Tetragonal Ta8BC3 from first principles

Ta8BC3 was derived from Ta2B (I4/mcm) by replacing 75% of the B by C in an ordered pattern.

How was it computed?
The geometry is from r2SCAN (our DFT code, 500 eV cutoff) under symmetry constraints. Values from PBEsol (our DFT code) and the machine-learned potential MACE-MPA-0 follow a separate relaxation.

Computing times, on virtual CPUs of a shared Intel Xeon (Granite Rapids) server
Method | k-points | One run
r2SCAN (our DFT code) | 6×5×5 | 84 s on 1 CPU
r2SCAN (GPAW) | 6×5×5 | not given
PBEsol (our DFT code) | 6×5×5 | 74 s on 1 CPU
TPSS (VASP) | 6×5×5 | not given
MACE-MPA-0 | n/a | under 1 s on 1 CPU
One run is the wall time to compute the 12-atom cell from scratch, at fixed geometry with those k-points, plus any analysis of its bands, orbitals and charges, which differs between methods.

The density of states is a broadened average over interpolated bands, and can be 20% or more from the value at the Fermi level itself. The formation energy's elemental references include diamond-cubic C.

Where are the atoms?
data_Ta8BC3
_symmetry_space_group_name_H-M 'P422'
_symmetry_Int_Tables_number 89
_cell_length_a 5.607
_cell_length_b 5.607
_cell_length_c 4.988
_cell_angle_alpha 90
_cell_angle_beta 90
_cell_angle_gamma 90
loop_
_atom_site_label
_atom_site_fract_x
_atom_site_fract_y
_atom_site_fract_z
C1 0 0 0
C2 0.5 0.5 0.5
B1 0 0 0.5
C3 0.5 0.5 0
Ta1 0.3312 0.1738 0.2493

What does the calculation predict?
Property | r2SCAN | PBEsol | MACE-MPA-0
Formation energy (eV/atom) | −0.292 | −0.287 | −0.211
Volume per atom (Å³) | 13.07 | 12.86 | 13.20
Bulk modulus (GPa) | n/a | 282 | 267
Density of states within 0.4 eV of E_F (states/eV per atom) | 0.41 | 0.42 | n/a
Shear modulus (GPa) | n/a | 159 | 107
Debye temperature from elasticity (K) | n/a | 444 | 369

It has no band gap in r2SCAN, and the states at the Fermi level are mainly Ta d.

What is known of its stability?
At 0 K, PBEsol finds no imaginary vibration at the zone centre.